Relaxed structures: YN

Biaxial strain was applied to YN in the (001) plane. Positive strain is tensile. The atoms and the rest of the lattice relaxed, so that the only stress is the imposed one.

YN (Fm-3m), relaxed in SCAN (VASP):
{"group": "Fm-3m", "cell": {"a": 4.892}, "sites": [["N", "4b", 0, 0, 0.5], ["Y", "4a", 0, 0, 0]]}

YN (Fm-3m), -1.6% biaxial strain in the (001) plane, relaxed in r2SCAN (VASP):
{"group": "I4/mmm", "cell": {"a": 3.407, "c": 4.938}, "sites": [["N", "2b", 0, 0, 0.5], ["Y", "2a", 0, 0, 0]]}

YN (Fm-3m), -1.6% biaxial strain in the (001) plane, relaxed in PBEsol (GPAW):
{"group": "I4/mmm", "cell": {"a": 3.374, "c": 4.886}, "sites": [["N", "2b", 0, 0, 0.5], ["Y", "2a", 0, 0, 0]]}

YN (Fm-3m), -1.6% biaxial strain in the (001) plane, relaxed in SCAN (VASP):
{"group": "I4/mmm", "cell": {"a": 3.404, "c": 4.932}, "sites": [["N", "2b", 0, 0, 0.5], ["Y", "2a", 0, 0, 0]]}

YN (Fm-3m), -1.6% biaxial strain in the (001) plane, relaxed in LDA (CP2K):
{"group": "I4/mmm", "cell": {"a": 3.351, "c": 4.853}, "sites": [["N", "2b", 0, 0, 0.5], ["Y", "2a", 0, 0, 0]]}

YN (Fm-3m), -0.8% biaxial strain in the (001) plane, relaxed in r2SCAN (VASP):
{"group": "I4/mmm", "cell": {"a": 3.435, "c": 4.917}, "sites": [["N", "2b", 0, 0, 0.5], ["Y", "2a", 0, 0, 0]]}

YN (Fm-3m), -0.8% biaxial strain in the (001) plane, relaxed in PBEsol (GPAW):
{"group": "I4/mmm", "cell": {"a": 3.401, "c": 4.867}, "sites": [["N", "2b", 0, 0, 0.5], ["Y", "2a", 0, 0, 0]]}

YN (Fm-3m), -0.8% biaxial strain in the (001) plane, relaxed in SCAN (VASP):
{"group": "I4/mmm", "cell": {"a": 3.431, "c": 4.912}, "sites": [["N", "2b", 0, 0, 0.5], ["Y", "2a", 0, 0, 0]]}

YN (Fm-3m), -0.8% biaxial strain in the (001) plane, relaxed in LDA (CP2K):
{"group": "I4/mmm", "cell": {"a": 3.378, "c": 4.835}, "sites": [["N", "2b", 0, 0, 0.5], ["Y", "2a", 0, 0, 0]]}

YN (Fm-3m), +0.8% biaxial strain in the (001) plane, relaxed in r2SCAN (VASP):
{"group": "I4/mmm", "cell": {"a": 3.49, "c": 4.876}, "sites": [["N", "2b", 0, 0, 0.5], ["Y", "2a", 0, 0, 0]]}

YN (Fm-3m), +0.8% biaxial strain in the (001) plane, relaxed in PBEsol (GPAW):
{"group": "I4/mmm", "cell": {"a": 3.456, "c": 4.831}, "sites": [["N", "2b", 0, 0, 0.5], ["Y", "2a", 0, 0, 0]]}

YN (Fm-3m), +0.8% biaxial strain in the (001) plane, relaxed in SCAN (VASP):
{"group": "I4/mmm", "cell": {"a": 3.487, "c": 4.872}, "sites": [["N", "2b", 0, 0, 0.5], ["Y", "2a", 0, 0, 0]]}

YN (Fm-3m), +0.8% biaxial strain in the (001) plane, relaxed in LDA (CP2K):
{"group": "I4/mmm", "cell": {"a": 3.433, "c": 4.799}, "sites": [["N", "2b", 0, 0, 0.5], ["Y", "2a", 0, 0, 0]]}

YN (Fm-3m), +1.6% biaxial strain in the (001) plane, relaxed in r2SCAN (VASP):
{"group": "I4/mmm", "cell": {"a": 3.518, "c": 4.857}, "sites": [["N", "2b", 0, 0, 0.5], ["Y", "2a", 0, 0, 0]]}

YN (Fm-3m), +1.6% biaxial strain in the (001) plane, relaxed in PBEsol (GPAW):
{"group": "I4/mmm", "cell": {"a": 3.483, "c": 4.813}, "sites": [["N", "2b", 0, 0, 0.5], ["Y", "2a", 0, 0, 0]]}

YN (Fm-3m), +1.6% biaxial strain in the (001) plane, relaxed in SCAN (VASP):
{"group": "I4/mmm", "cell": {"a": 3.514, "c": 4.853}, "sites": [["N", "2b", 0, 0, 0.5], ["Y", "2a", 0, 0, 0]]}

YN (Fm-3m), +1.6% biaxial strain in the (001) plane, relaxed in LDA (CP2K):
{"group": "I4/mmm", "cell": {"a": 3.46, "c": 4.781}, "sites": [["N", "2b", 0, 0, 0.5], ["Y", "2a", 0, 0, 0]]}

YN (Fm-3m), +1.6% biaxial strain in the (001) plane, other dimensions held, relaxed in r2SCAN (VASP):
{"group": "I4/mmm", "cell": {"a": 3.518, "c": 4.896}, "sites": [["N", "2b", 0, 0, 0.5], ["Y", "2a", 0, 0, 0]]}

YN (Fm-3m), +1.6% biaxial strain in the (001) plane, other dimensions held, relaxed in PBEsol (GPAW):
{"group": "I4/mmm", "cell": {"a": 3.483, "c": 4.849}, "sites": [["N", "2b", 0, 0, 0.5], ["Y", "2a", 0, 0, 0]]}

YN (Fm-3m), +1.6% biaxial strain in the (001) plane, other dimensions held, relaxed in SCAN (VASP):
{"group": "I4/mmm", "cell": {"a": 3.514, "c": 4.892}, "sites": [["N", "2b", 0, 0, 0.5], ["Y", "2a", 0, 0, 0]]}

YN (Fm-3m), +1.6% biaxial strain in the (001) plane, other dimensions held, relaxed in LDA (CP2K):
{"group": "I4/mmm", "cell": {"a": 3.46, "c": 4.816}, "sites": [["N", "2b", 0, 0, 0.5], ["Y", "2a", 0, 0, 0]]}
